Relaxed structures: Mg2ZnO3

The amount of As in Mg2ZnO3 was varied, by putting it in place of one O atom (site 1 of 2) in cells of 30 and 12 atoms. In each cell the atoms and the lattice relaxed.

As substituting for O (site 1 of 2) in Mg2ZnO3 (Immm), 6.67% As, spin-polarized, relaxed in PBE:
{"group": "C2/m", "cell": {"a": 10.476, "b": 9.331, "c": 7.684, "beta": 122.05}, "sites": [["As", "2d", 0, 0.5, 0.5], ["Mg", "4g", 0, 0.165, 0], ["Mg", "8j", 0.1092, 0.3247, 0.3779], ["Mg", "8j", 0.1953, 0.1703, 0.7978], ["O", "4h", 0, 0.17, 0.5], ["O", "4i", 0.0964, 0, 0.8987], ["O", "4i", 0.2077, 0.5, 0.2906], ["O", "8j", 0.1008, 0.3216, 0.9116], ["O", "8j", 0.1961, 0.1701, 0.2996], ["Zn", "2b", 0, 0.5, 0], ["Zn", "4i", 0.103, 0, 0.4043], ["Zn", "4i", 0.2157, 0.5, 0.8265]]}

As substituting for O (site 1 of 2) in Mg2ZnO3 (Immm), 16.7% As, spin-polarized, relaxed in PBE:
12
Lattice="-1.8515 -1.9366 -5.3378 1.7984 2.0322 -5.3588 3.6627 -3.9967 0.054" pbc="T T T"
Mg 1.626 -2.019 -8.346
O -0.268 -1.846 -7.456
O 3.414 -1.978 -7.347
Mg 0.213 0.064 -7.025
O 1.86 0.076 -5.802
As 1.528 -3.972 -5.34
Zn 2.643 -1.712 -5.333
Zn -1.018 -2.162 -5.183
O 3.116 -1.968 -3.407
O -0.236 -1.989 -3.29
Mg 3.457 -3.883 -3.057
Mg 1.478 -1.941 -2.14
